Relaxed structures: PbSe

In PbSe, a fraction x of the Pb atoms was replaced by Sn. Every composition used one cell of 8 atoms with 4 of these sites, and the atoms and the lattice relaxed.

PbSe (Fm-3m), relaxed in AM05 (VASP):
{"group": "Fm-3m", "cell": {"a": 6.127}, "sites": [["Pb", "4a", 0, 0, 0], ["Se", "4b", 0, 0, 0.5]]}

SnPb3Se4 (Pm-3m), relaxed in r2SCAN (our DFT code):
{"group": "Pm-3m", "cell": {"a": 6.142}, "sites": [["Pb", "3c", 0, 0.5, 0.5], ["Se", "1b", 0.5, 0.5, 0.5], ["Se", "3d", 0, 0, 0.5], ["Sn", "1a", 0, 0, 0]]}

SnPb3Se4 (Pm-3m), relaxed in AM05 (VASP):
{"group": "Pm-3m", "cell": {"a": 6.088}, "sites": [["Pb", "3c", 0, 0.5, 0.5], ["Se", "1b", 0.5, 0.5, 0.5], ["Se", "3d", 0, 0, 0.5], ["Sn", "1a", 0, 0, 0]]}

SnPb3Se4 (Pm-3m), relaxed in LDA (CP2K):
{"group": "Pm-3m", "cell": {"a": 5.974}, "sites": [["Pb", "3c", 0, 0.5, 0.5], ["Se", "1b", 0.5, 0.5, 0.5], ["Se", "3d", 0, 0, 0.5], ["Sn", "1a", 0, 0, 0]]}

SnPbSe2 (P4/mmm), relaxed in r2SCAN (our DFT code):
{"group": "P4/mmm", "cell": {"a": 4.315, "c": 6.099}, "sites": [["Pb", "1a", 0, 0, 0], ["Se", "1b", 0, 0, 0.5], ["Se", "1c", 0.5, 0.5, 0], ["Sn", "1d", 0.5, 0.5, 0.5]]}

SnPbSe2 (P4/mmm), relaxed in AM05 (VASP):
{"group": "P4/mmm", "cell": {"a": 4.275, "c": 6.044}, "sites": [["Pb", "1a", 0, 0, 0], ["Se", "1b", 0, 0, 0.5], ["Se", "1c", 0.5, 0.5, 0], ["Sn", "1d", 0.5, 0.5, 0.5]]}

Sn3PbSe4 (Pm-3m), relaxed in r2SCAN (our DFT code):
{"group": "Pm-3m", "cell": {"a": 6.057}, "sites": [["Pb", "1a", 0, 0, 0], ["Se", "1b", 0.5, 0.5, 0.5], ["Se", "3d", 0, 0, 0.5], ["Sn", "3c", 0, 0.5, 0.5]]}

Sn3PbSe4 (Pm-3m), relaxed in AM05 (VASP):
{"group": "Pm-3m", "cell": {"a": 6.001}, "sites": [["Pb", "1a", 0, 0, 0], ["Se", "1b", 0.5, 0.5, 0.5], ["Se", "3d", 0, 0, 0.5], ["Sn", "3c", 0, 0.5, 0.5]]}
